Computed properties of Zr2AuCu (Cmmm)

This crystal was built from Zr2AuZn (Cmmm) by replacing Zn by Cu.

r2SCAN: meta-GGA DFT (our DFT code), gave the structure
HSE06: hybrid DFT (our DFT code), relaxed for itself

Computing times, on virtual CPUs of a shared AMD EPYC server
Method | k-points | One run
r2SCAN (our DFT code) | 9×9×13 | 54 s on 1 CPU
r2SCAN+rVV10 (our DFT code) | 9×9×13 | 36 s on 1 CPU
MS-PBEl (VASP) | 9×9×13 | not given
HSE06 (our DFT code) | 7×7×11 | 41 s on 4 CPUs
HSE03 (our DFT code) | 7×7×11 | 37 s on 4 CPUs
One run is the wall time to compute the 4-atom cell from scratch, at fixed geometry with those k-points, plus any analysis of its bands, orbitals and charges, which differs between methods.

A machine-learned potential finds that this structure, once disturbed, distorts and gains at least 19 meV per atom. The plasma energy is the unscreened one, from the bands' slopes on the Fermi surface, which was sampled on a fine grid of its own, and not on the k-mesh. It is not the plasmon's energy, which is shifted by transitions between bands. Among metals that have been measured, Drude fits to optical data mostly come within 10% of such values for simple and noble metals. They are up to about 40% lower for transition metals and their compounds, and lower still for strongly correlated ones. The mean over directions is a root mean square. Spin-orbit coupling can matter with Au: in tests on metals with 5d elements, it lowered the plasma energy by 5% typically and 17% at most. The product ρλ of resistivity and mean free path follows from the Fermi surface alone, which was sampled on a fine grid of its own, and not on the k-mesh. It assumes one mean free path λ for all electrons, and gives neither ρ nor λ by itself. The smaller it is, the less resistivity a thin film's or wire's surfaces add. As a guide to real films it is rough: among metals that have been measured, fits to resistivity against thickness match it for some, and are larger for most, at times tenfold. The mean over directions is a harmonic one. Spin-orbit coupling can matter with Au: in tests on W and Pt, it raised ρλ by 10 to 25%. HSE06 tends to make a metal's bands too wide and its moments too large, so a GGA is often nearer to measurement.

The crystal is orthorhombic, Cmmm (No. 65), with a = 5.752 Å, b = 7.892 Å, c = 3.257 Å. Its sites are Cu 2d (0, 0, 1/2); Zr 4e (1/4, 1/4, 0); Au 2c (0, 1/2, 1/2).

Property | r2SCAN | HSE06
Formation energy (eV/atom) | −0.285 | −0.232
Volume per atom (Å³) | 18.48 | 18.62
Drude plasma energy (mean over directions), in eV | 6.54 | n/a
Resistivity times mean free path, ρλ (mean over directions), in 10⁻¹⁶ Ω m² | 7.06 | n/a

It has no band gap in r2SCAN, and the states at the Fermi level are mainly Zr d. It has none in HSE06 or HSE03 either.

At 0 K, r2SCAN finds no imaginary vibration at the zone centre, though the machine-learned potential PET-OMat-S finds it unstable, with imaginary vibration in a supercell of 64 atoms (down to 52i cm⁻¹).